Relaxed structures: YBa2Cu3O6

In YBa2Cu3O6, every Cu atom was replaced by Ag or Au. Each began in the structure of YBa2Cu3O6, and the atoms and the lattice relaxed within its symmetry.

YBa2Cu3O6 (P4/mmm), relaxed in r2SCAN (VASP):
{"group": "P4/mmm", "cell": {"a": 3.848, "c": 11.919}, "sites": [["Ba", "2g", 0, 0, 0.3047], ["Cu", "1d", 0.5, 0.5, 0.5], ["Cu", "2h", 0.5, 0.5, 0.1344], ["O", "2h", 0.5, 0.5, 0.3488], ["O", "4i", 0, 0.5, 0.1203], ["Y", "1a", 0, 0, 0]]}

YBa2Cu3O6 (P4/mmm), relaxed in PBEsol (VASP):
{"group": "P4/mmm", "cell": {"a": 3.826, "c": 11.794}, "sites": [["Ba", "2g", 0, 0, 0.3038], ["Cu", "1d", 0.5, 0.5, 0.5], ["Cu", "2h", 0.5, 0.5, 0.135], ["O", "2h", 0.5, 0.5, 0.3481], ["O", "4i", 0, 0.5, 0.121], ["Y", "1a", 0, 0, 0]]}

YBa2Ag3O6 (P4/mmm), unstable to distortion according to a learned potential, relaxed in r2SCAN (VASP):
{"group": "P4/mmm", "cell": {"a": 4.064, "c": 12.381}, "sites": [["Ag", "1d", 0.5, 0.5, 0.5], ["Ag", "2h", 0.5, 0.5, 0.131], ["Ba", "2g", 0, 0, 0.2962], ["O", "2h", 0.5, 0.5, 0.3366], ["O", "4i", 0, 0.5, 0.1135], ["Y", "1a", 0, 0, 0]]}

YBa2Ag3O6 (P4/mmm), unstable to distortion according to a learned potential, relaxed in PBEsol (VASP):
{"group": "P4/mmm", "cell": {"a": 4.034, "c": 12.249}, "sites": [["Ag", "1d", 0.5, 0.5, 0.5], ["Ag", "2h", 0.5, 0.5, 0.1323], ["Ba", "2g", 0, 0, 0.2966], ["O", "2h", 0.5, 0.5, 0.3362], ["O", "4i", 0, 0.5, 0.114], ["Y", "1a", 0, 0, 0]]}

YBa2Au3O6 (P4/mmm), unstable to distortion according to a learned potential, relaxed in PBEsol (VASP):
{"group": "P4/mmm", "cell": {"a": 4.075, "c": 12.417}, "sites": [["Au", "1d", 0.5, 0.5, 0.5], ["Au", "2h", 0.5, 0.5, 0.1269], ["Ba", "2g", 0, 0, 0.3023], ["O", "2h", 0.5, 0.5, 0.339], ["O", "4i", 0, 0.5, 0.1132], ["Y", "1a", 0, 0, 0]]}

YBa2Au3O6 (P4/mmm), held on the lattice of YBa2Cu3O6, relaxed in r2SCAN (VASP):
{"group": "P4/mmm", "cell": {"a": 3.848, "c": 11.921}, "sites": [["Au", "1d", 0.5, 0.5, 0.5], ["Au", "2h", 0.5, 0.5, 0.1366], ["Ba", "2g", 0, 0, 0.3096], ["O", "2h", 0.5, 0.5, 0.336], ["O", "4i", 0, 0.5, 0.1148], ["Y", "1a", 0, 0, 0]]}

YBa2Au3O6 (P4/mmm), held on the lattice of YBa2Cu3O6, relaxed in PBEsol (VASP):
{"group": "P4/mmm", "cell": {"a": 3.826, "c": 11.795}, "sites": [["Au", "1d", 0.5, 0.5, 0.5], ["Au", "2h", 0.5, 0.5, 0.1385], ["Ba", "2g", 0, 0, 0.3112], ["O", "2h", 0.5, 0.5, 0.3353], ["O", "4i", 0, 0.5, 0.1145], ["Y", "1a", 0, 0, 0]]}
